Relaxed structures: Mn6SnGeC2

A uniaxial stress strained Mn6SnGeC2 along [001]. Positive strain is tensile. The atoms and the rest of the lattice relaxed, so that the only stress is the imposed one.

Mn6SnGeC2 (P4/mmm), spin-polarized, relaxed in PBE (GPAW):
{"group": "P4/mmm", "cell": {"a": 3.847, "c": 7.699}, "sites": [["C", "2h", 0.5, 0.5, 0.2504], ["Ge", "1b", 0, 0, 0.5], ["Mn", "1c", 0.5, 0.5, 0], ["Mn", "1d", 0.5, 0.5, 0.5], ["Mn", "4i", 0, 0.5, 0.2622], ["Sn", "1a", 0, 0, 0]]}

Mn6SnGeC2 (P4/mmm), +1% uniaxial strain along [001], spin-polarized, relaxed in PBE (GPAW):
{"group": "P4/mmm", "cell": {"a": 3.84, "c": 7.777}, "sites": [["C", "2h", 0.5, 0.5, 0.2504], ["Ge", "1b", 0, 0, 0.5], ["Mn", "1c", 0.5, 0.5, 0], ["Mn", "1d", 0.5, 0.5, 0.5], ["Mn", "4i", 0, 0.5, 0.263], ["Sn", "1a", 0, 0, 0]]}

Mn6SnGeC2 (P4/mmm), +2% uniaxial strain along [001], spin-polarized, relaxed in PBE (GPAW):
{"group": "P4/mmm", "cell": {"a": 3.834, "c": 7.854}, "sites": [["C", "2h", 0.5, 0.5, 0.2506], ["Ge", "1b", 0, 0, 0.5], ["Mn", "1c", 0.5, 0.5, 0], ["Mn", "1d", 0.5, 0.5, 0.5], ["Mn", "4i", 0, 0.5, 0.265], ["Sn", "1a", 0, 0, 0]]}

Mn6SnGeC2 (P4/mmm), +3% uniaxial strain along [001], spin-polarized, relaxed in PBE (GPAW):
{"group": "P4/mmm", "cell": {"a": 3.829, "c": 7.931}, "sites": [["C", "2h", 0.5, 0.5, 0.2515], ["Ge", "1b", 0, 0, 0.5], ["Mn", "1c", 0.5, 0.5, 0], ["Mn", "1d", 0.5, 0.5, 0.5], ["Mn", "4i", 0, 0.5, 0.269], ["Sn", "1a", 0, 0, 0]]}

Mn6SnGeC2 (P4/mmm), +3% uniaxial strain along [001], other dimensions held, spin-polarized, relaxed in PBE (GPAW):
{"group": "P4/mmm", "cell": {"a": 3.847, "c": 7.931}, "sites": [["C", "2h", 0.5, 0.5, 0.2518], ["Ge", "1b", 0, 0, 0.5], ["Mn", "1c", 0.5, 0.5, 0], ["Mn", "1d", 0.5, 0.5, 0.5], ["Mn", "4i", 0, 0.5, 0.2692], ["Sn", "1a", 0, 0, 0]]}
